Relaxed structures from a DFT study of Ge on Zr's site in Pb2ZrTiO6 (R3m)

They can include metastable forms and reference structures, such as a clean host or a free molecule. Learned potentials proposed many of the starting structures, and made any amorphous part.

A periodic cell (GeO36Pb12Ti6Zr5, charge +1, net moment 1 μB), relaxed in HSE06:
60
Lattice="5.7339 -6.621 -4.7477 -2.867 8.2762 -4.7477 5.7339 6.621 4.7477" pbc="T T T"
O 4.319 2.474 -7.616
Ti 2.763 1.617 -6.197
O 4.376 5.706 -5.393
O 7.134 5.707 -5.393
O 5.611 -1.636 -5.307
O 4.289 0.814 -5.281
O 2.92 3.308 -5.296
O 1.486 5.896 -5.316
Pb 2.996 -1.529 -4.799
Pb 5.545 3.397 -4.816
Pb 2.797 8.238 -4.756
Zr 8.569 5.07 -3.957
Zr 2.767 4.928 -3.885
Zr 5.765 0.049 -3.814
Ge 0.043 9.644 -3.706
O 7.246 -1.057 -2.91
O 1.276 4.116 -2.859
O 7.124 4.093 -2.885
O 4.414 4.216 -2.921
O 2.963 6.717 -2.892
O 1.516 9.037 -2.884
O 4.233 9.067 -2.882
O 4.212 -0.804 -2.837
O 5.706 1.755 -2.761
O 8.664 6.727 -2.829
O 7.31 9.099 -2.846
O 1.544 -0.758 -2.748
Pb 8.748 1.904 -2.496
Pb 5.452 6.538 -2.496
Pb 5.852 -3.319 -2.441
Pb -0.138 6.595 -2.387
Pb 2.767 1.561 -2.326
Ti 2.856 -1.81 -1.572
Ti 5.957 3.374 -1.562
Ti 8.606 -1.528 -1.464
Ti -0.019 3.339 -1.487
Ti 2.844 8.237 -1.437
O 1.311 2.505 -0.614
O 4.429 2.458 -0.637
O 10.004 2.478 -0.568
O 4.295 7.451 -0.555
O 2.917 9.906 -0.582
O 8.596 -0.036 -0.506
O 7.243 2.561 -0.546
O 5.706 4.945 -0.546
O 1.449 7.427 -0.537
O 7.198 7.456 -0.485
O 4.384 12.477 -0.477
O 2.894 0.258 -0.383
Pb 0.145 0.181 0
Pb 2.808 4.781 -0.043
Pb 5.584 9.846 -0.033
Zr 8.614 1.649 0.899
Zr 5.717 6.537 0.911
O 3.06 3.07 1.517
O 5.606 8.335 1.849
O 4.27 10.655 1.837
O 4.188 5.599 1.854
O 8.624 3.43 1.951
Pb 5.488 3.14 2.205
